Relaxed structures: AgF2

Biaxial strain was applied to AgF2 in the (001) plane. Positive strain is tensile. The atoms and the rest of the lattice relaxed, so that the only stress is the imposed one.

AgF2 (P21/c), relaxed in PBEsol:
{"group": "P2_1/c", "cell": {"a": 3.623, "b": 5.107, "c": 5.842, "beta": 123.89}, "sites": [["Ag", "2a", 0, 0, 0], ["F", "4e", 0.2328, 0.2103, 0.7984]]}

AgF2 (P21/c), relaxed in r2SCAN:
{"group": "P2_1/c", "cell": {"a": 3.718, "b": 5.192, "c": 5.823, "beta": 128.27}, "sites": [["Ag", "2a", 0, 0, 0], ["F", "4e", 0.2432, 0.2227, 0.8225]]}

AgF2 (P21/c), relaxed in HSE06:
{"group": "P2_1/c", "cell": {"a": 3.734, "b": 5.208, "c": 5.847, "beta": 124.17}, "sites": [["Ag", "2a", 0, 0, 0], ["F", "4e", 0.2075, 0.2149, 0.7955]]}

AgF2 (P21/c), -0.5% biaxial strain in the (001) plane, relaxed in PBEsol:
{"group": "P2_1/c", "cell": {"a": 3.606, "b": 5.081, "c": 5.86, "beta": 123.35}, "sites": [["Ag", "2a", 0, 0, 0], ["F", "4e", 0.2342, 0.2107, 0.7979]]}

AgF2 (P21/c), -0.5% biaxial strain in the (001) plane, relaxed in r2SCAN:
{"group": "P2_1/c", "cell": {"a": 3.698, "b": 5.167, "c": 5.844, "beta": 127.59}, "sites": [["Ag", "2a", 0, 0, 0], ["F", "4e", 0.242, 0.2211, 0.8188]]}

AgF2 (P21/c), -0.5% biaxial strain in the (001) plane, relaxed in HSE06:
{"group": "P2_1/c", "cell": {"a": 3.715, "b": 5.183, "c": 5.861, "beta": 123.65}, "sites": [["Ag", "2a", 0, 0, 0], ["F", "4e", 0.2095, 0.2149, 0.795]]}

AgF2 (P21/c), +0.5% biaxial strain in the (001) plane, relaxed in PBEsol:
{"group": "P2_1/c", "cell": {"a": 3.642, "b": 5.132, "c": 5.824, "beta": 124.44}, "sites": [["Ag", "2a", 0, 0, 0], ["F", "4e", 0.2315, 0.2099, 0.799]]}

AgF2 (P21/c), +0.5% biaxial strain in the (001) plane, relaxed in r2SCAN:
{"group": "P2_1/c", "cell": {"a": 3.736, "b": 5.219, "c": 5.801, "beta": 128.95}, "sites": [["Ag", "2a", 0, 0, 0], ["F", "4e", 0.2451, 0.2247, 0.827]]}

AgF2 (P21/c), +0.5% biaxial strain in the (001) plane, relaxed in HSE06:
{"group": "P2_1/c", "cell": {"a": 3.752, "b": 5.235, "c": 5.833, "beta": 124.64}, "sites": [["Ag", "2a", 0, 0, 0], ["F", "4e", 0.2055, 0.2147, 0.7957]]}

AgF2 (P21/c), +1% biaxial strain in the (001) plane, relaxed in PBEsol:
{"group": "P2_1/c", "cell": {"a": 3.66, "b": 5.158, "c": 5.807, "beta": 124.99}, "sites": [["Ag", "2a", 0, 0, 0], ["F", "4e", 0.2301, 0.2097, 0.7997]]}

AgF2 (P21/c), +1% biaxial strain in the (001) plane, relaxed in r2SCAN:
{"group": "P2_1/c", "cell": {"a": 3.756, "b": 5.245, "c": 5.778, "beta": 129.64}, "sites": [["Ag", "2a", 0, 0, 0], ["F", "4e", 0.2472, 0.227, 0.8319]]}

AgF2 (P21/c), +1% biaxial strain in the (001) plane, relaxed in HSE06:
{"group": "P2_1/c", "cell": {"a": 3.77, "b": 5.261, "c": 5.818, "beta": 125.12}, "sites": [["Ag", "2a", 0, 0, 0], ["F", "4e", 0.2037, 0.2148, 0.7962]]}

AgF2 (P21/c), +1% biaxial strain in the (001) plane, other dimensions held, relaxed in PBEsol:
{"group": "P2_1/c", "cell": {"a": 3.66, "b": 5.158, "c": 5.86, "beta": 124.16}, "sites": [["Ag", "2a", 0, 0, 0], ["F", "4e", 0.2242, 0.2109, 0.7971]]}

AgF2 (P21/c), +1% biaxial strain in the (001) plane, other dimensions held, relaxed in r2SCAN:
{"group": "P2_1/c", "cell": {"a": 3.754, "b": 5.245, "c": 5.844, "beta": 128.52}, "sites": [["Ag", "2a", 0, 0, 0], ["F", "4e", 0.2296, 0.2171, 0.8138]]}

AgF2 (P21/c), +1% biaxial strain in the (001) plane, other dimensions held, relaxed in HSE06:
{"group": "P2_1/c", "cell": {"a": 3.771, "b": 5.261, "c": 5.866, "beta": 124.42}, "sites": [["Ag", "2a", 0, 0, 0], ["F", "4e", 0.1977, 0.2166, 0.7943]]}
